Monoclinic GaB5N3As3 from first principles

GaB5N3As3 was derived from AlB5N3As3 (Cm; itself made from BN by substitution) by replacing Al by Ga.

How was it computed?
The geometry is from PBEsol (VASP, 520 eV cutoff) under symmetry constraints. Values from the machine-learned potential PET-OMAD-S follow a separate relaxation.

Computing times, on virtual CPUs of a shared server
Method | k-points | One run
PBEsol (VASP) | 7×7×6 | 3 min on 2 CPUs
PET-OMAD-S | n/a | under 1 s on 1 CPU
One run is the wall time to compute the 12-atom cell from scratch, at fixed geometry with those k-points, plus any analysis of its bands, orbitals and charges, which differs between methods.

Where are the atoms?
The crystal is monoclinic (Cm). Its primitive cell in POSCAR format:
GaB5N3As3
1.0
2.6777 -4.6213 0.008
2.6777 4.6213 0.008
-1.7702 0 5.0946
B N Ga As
5 3 1 3
Direct
0.6405 0.9901 0.9465
0.1752 0.5075 0.5464
0.3225 0.3225 0.9511
0.9901 0.6405 0.9465
0.5075 0.1752 0.5464
0.5006 0.8885 0.6412
0.2581 0.2581 0.6446
0.8885 0.5006 0.6412
0.8497 0.8497 0.544
0.0421 0.3713 0.1267
0.7039 0.7039 0.0886
0.3713 0.0421 0.1267

Ga has 1 As at 2.32 and 3 N at 2.07 to 2.11 Å.

What does the calculation predict?
Method | Formation energy (eV/atom) | Volume per atom (Å³) | Bulk modulus (GPa)
PBEsol | −0.086 | 10.52 | n/a
PET-OMAD-S | −0.097 | 10.52 | 163

It has no band gap in PBEsol. The tight-binding model GFN1-xTB has no result, as it relaxes the crystal to another structure.

What is known of its stability?
At 0 K, PET-OMAD-S finds no imaginary vibration at the zone centre.